Relaxed structures: Ta5NbN6

One point defect at a time was put into Ta5NbN6: N vacancy (site 3 of 4); Nb-on-Ta antisite (site 1 of 3). The perfect cell has 24 atoms. Its lattice was held, and the atoms relaxed.

Ta5NbN6 (Pmm2), relaxed in PBEsol (VASP):
{"group": "Pmm2", "cell": {"a": 2.927, "b": 8.613, "c": 5.07}, "sites": [["N", "1b", 0, 0.5, 0.6665], ["N", "1d", 0.5, 0.5, 0.1668], ["N", "2g", 0, 0.1672, 0.6683], ["N", "2h", 0.5, 0.1667, 0.165], ["Nb", "1c", 0.5, 0, 0.5008], ["Ta", "1a", 0, 0, 0.9991], ["Ta", "2g", 0, 0.3334, 0], ["Ta", "2h", 0.5, 0.3329, 0.5]]}

A neutral N vacancy (site 3 of 4) in Ta5NbN6 (Pmm2), 24-atom cell, relaxed in r2SCAN (VASP):
23
Lattice="-5.885 0 0 2.9425 0 5.0966 0 8.6615 0" pbc="T T T"
Ta -2.942 2.888 0
Ta 0 2.891 0.005
Ta -2.942 5.779 0.005
Ta 0 5.764 0.014
Ta -2.942 8.656 0.004
N -2.942 1.456 1.687
N 0 1.46 1.683
N -2.942 4.325 1.705
N 0 4.316 1.704
N -2.942 7.208 1.693
Nb -4.42 0.01 2.535
Nb -1.465 0.01 2.535
Ta -1.467 2.882 2.545
Ta 1.467 2.882 2.545
Ta -1.472 5.76 2.554
Ta 1.472 5.76 2.554
N -1.474 4.328 4.249
N 1.474 4.328 4.249
N -1.472 1.452 4.253
N 1.472 1.452 4.253
N -1.478 7.217 4.258
N 1.478 7.217 4.258
Ta -2.942 0.023 5.087

A neutral N vacancy (site 3 of 4) in Ta5NbN6 (Pmm2), 24-atom cell, relaxed in PBEsol (VASP):
23
Lattice="-5.8547 0 0 2.9274 0 5.0702 0 8.6125 0" pbc="T T T"
Ta -2.927 2.871 0
Ta 0 2.874 0.005
Ta -2.927 5.746 0.003
Ta 0 5.734 0.009
Ta -2.927 8.608 0.004
N -2.927 1.447 1.682
N 0 1.438 1.678
N -2.927 4.299 1.697
N 0 4.303 1.695
N -2.927 7.171 1.684
Nb -4.393 0.008 2.526
Nb -1.462 0.008 2.526
Ta -1.46 2.866 2.532
Ta 1.46 2.866 2.532
Ta -1.466 5.732 2.54
Ta 1.466 5.732 2.54
N -1.466 1.444 4.229
N 1.466 1.444 4.229
N -1.467 4.302 4.225
N 1.467 4.302 4.225
N -1.468 7.177 4.234
N 1.468 7.177 4.234
Ta -2.927 0.017 5.062

A neutral Nb-on-Ta antisite (site 1 of 3) in Ta5NbN6 (Pmm2), 24-atom cell, relaxed in r2SCAN (VASP):
{"group": "P-6m2", "cell": {"a": 5.885, "c": 8.662}, "sites": [["N", "1f", "2/3", "1/3", 0.5], ["N", "2i", "2/3", "1/3", 0.1679], ["N", "3k", 0.1667, 0.3334, 0.5], ["N", "6n", 0.1656, 0.3313, 0.1672], ["Nb", "3j", 0.5005, 0.0009, 0], ["Ta", "1a", 0, 0, 0], ["Ta", "2g", 0, 0, 0.3336], ["Ta", "6n", 0.5, 0, 0.333]]}

A neutral Nb-on-Ta antisite (site 1 of 3) in Ta5NbN6 (Pmm2), 24-atom cell, relaxed in PBEsol (VASP):
{"group": "P-6m2", "cell": {"a": 5.855, "c": 8.613}, "sites": [["N", "1b", 0, 0, 0.5], ["N", "2g", 0, 0, 0.1675], ["N", "3k", 0.5001, 0.0002, 0.5], ["N", "6n", 0.0017, 0.5008, 0.167], ["Nb", "3j", 0.3325, 0.1663, 0], ["Ta", "1c", "1/3", "2/3", 0], ["Ta", "2h", "1/3", "2/3", 0.3335], ["Ta", "6n", 0.3333, 0.1667, 0.333]]}
